Relaxed structures: RbAlF4

In RbAlF4, every Rb atom was replaced by K or Cs. Each began in the structure of RbAlF4, and the atoms and the lattice relaxed within its symmetry.

KAlF4 (P4/mbm), relaxed in LDA (GPAW):
{"group": "P4/mbm", "cell": {"a": 4.945, "c": 6.041}, "sites": [["Al", "2a", 0, 0, 0], ["F", "4e", 0, 0, 0.2925], ["F", "4g", 0.1852, 0.6852, 0], ["K", "2c", 0, 0.5, 0.5]]}

CsAlF4 (P4/mmm), relaxed in PBEsol (VASP):
{"group": "P4/mmm", "cell": {"a": 3.718, "c": 6.479}, "sites": [["Al", "1a", 0, 0, 0], ["Cs", "1d", 0.5, 0.5, 0.5], ["F", "2f", 0, 0.5, 0], ["F", "2g", 0, 0, 0.2729]]}

CsAlF4 (P4/mmm), relaxed in LDA (GPAW):
{"group": "P4/mmm", "cell": {"a": 3.674, "c": 6.308}, "sites": [["Al", "1a", 0, 0, 0], ["Cs", "1d", 0.5, 0.5, 0.5], ["F", "2f", 0, 0.5, 0], ["F", "2g", 0, 0, 0.2784]]}

CsAlF4 (P4/mbm), held on the lattice of RbAlF4, relaxed in PBEsol (VASP):
{"group": "P4/mbm", "cell": {"a": 5.123, "c": 6.292}, "sites": [["Al", "2a", 0, 0, 0], ["Cs", "2c", 0, 0.5, 0.5], ["F", "4e", 0, 0, 0.2788], ["F", "4g", 0.2047, 0.7047, 0]]}

CsAlF4 (P4/mbm), held on the lattice of RbAlF4, relaxed in LDA (GPAW):
{"group": "P4/mbm", "cell": {"a": 5.022, "c": 6.145}, "sites": [["Al", "2a", 0, 0, 0], ["Cs", "2c", 0, 0.5, 0.5], ["F", "4e", 0, 0, 0.2831], ["F", "4g", 0.1928, 0.6928, 0]]}
